Relaxed structures: ZrTi2Cd2Sn2

In ZrTi2Cd2Sn2, every Cd atom was replaced by Zn or Pb. Each began in the structure of ZrTi2Cd2Sn2, and the atoms and the lattice relaxed within its symmetry.

ZrTi2Zn2Sn2 (Fmmm), held on the lattice of ZrTi2Cd2Sn2, relaxed in PBE (VASP):
{"group": "Fmmm", "cell": {"a": 5.718, "b": 10.005, "c": 10.146}, "sites": [["Sn", "8i", 0, 0, 0.319], ["Ti", "8f", 0.25, 0.25, 0.25], ["Zn", "8h", 0, 0.2176, 0.5], ["Zr", "4a", 0, 0, 0]]}
